Hexagonal CaYGeH from first principles

CaYGeH was modelled from CaGaGeH (P3m1) by replacing Ga by Y.

We optimised the atoms and lattice with plane-wave PBEsol in VASP, keeping the symmetry. For comparison we relaxed it with the machine-learned potential PET-OMAD-S and LDA (GPAW).

Computing times, on virtual CPUs of a shared Intel Xeon server
Method | k-points | One run
PBEsol (VASP) | 10×10×8 | not given
LDA (GPAW) | 10×10×8 | 88 s on 2 CPUs
r2SCAN (GPAW) | 10×10×8 | 3.9 min on 2 CPUs
HSE06 (VASP) | 6×6×5 | not given
PET-OMAD-S | n/a | under 1 s on 1 CPU
One run is the wall time to compute the 4-atom cell from scratch, at fixed geometry with those k-points, plus any analysis of its bands, orbitals and charges, which differs between methods.

The density of states is a broadened average over interpolated bands, and can be 20% or more from the value at the Fermi level itself.

Property | Method and value
Formation energy (eV/atom) | PBEsol gives −0.515, PET-OMAD-S gives −0.530, LDA gives −0.571
Volume per atom (Å³) | PBEsol gives 21.60, PET-OMAD-S gives 21.52, LDA gives 20.84
Bulk modulus (GPa) | PET-OMAD-S gives 55
Density of states at E_F (states/eV per atom) | PBEsol gives 0.12, LDA gives 0.13
Highest phonon at Γ (cm⁻¹) | PBEsol gives 1209, PET-OMAD-S gives 1209, LDA gives 1283

It has no band gap in PBEsol, and the states at the Fermi level are mainly Y d and Ge p.

At 0 K, PBEsol finds it unstable, with imaginary vibration at the zone centre (down to 53i cm⁻¹).

{"space_group": "P-6m2 (No. 187)", "abc_angstrom": [4.74, 4.74, 4.44], "angles": [90, 90, 120], "sites": [["H", "1b", 0, 0, 0.5], ["Ca", "1d", 0.3333, 0.6667, 0.5], ["Y", "1a", 0, 0, 0], ["Ge", "1e", 0.6667, 0.3333, 0]]}